Relaxed structures: Ba2PrRuO6

The Ru and Pr atoms of Ba2PrRuO6 were arranged in different patterns on the sites that they share. All patterns used one cell of 20 atoms with 4 of these sites, and the atoms and the lattice relaxed.

Ba2PrRuO6 (I4/mmm), spin-polarized, relaxed in PBEsol (VASP):
{"group": "I4/mmm", "cell": {"a": 5.895, "c": 8.335}, "sites": [["Ba", "4d", 0, 0.5, 0.25], ["O", "4e", 0, 0, 0.2635], ["O", "8h", 0.2366, 0.2366, 0.5], ["Pr", "2a", 0, 0, 0], ["Ru", "2b", 0, 0, 0.5]]}

Ba2PrRuO6 (P4/mmm), P4/mmm order with 67% unlike pairs, spin-polarized, relaxed in PBEsol (VASP):
{"group": "P4/mmm", "cell": {"a": 5.897, "c": 4.18}, "sites": [["Ba", "2f", 0, 0.5, 0], ["O", "1a", 0, 0, 0], ["O", "1c", 0.5, 0.5, 0], ["O", "4k", 0.2367, 0.2367, 0.5], ["Pr", "1d", 0.5, 0.5, 0.5], ["Ru", "1b", 0, 0, 0.5]]}
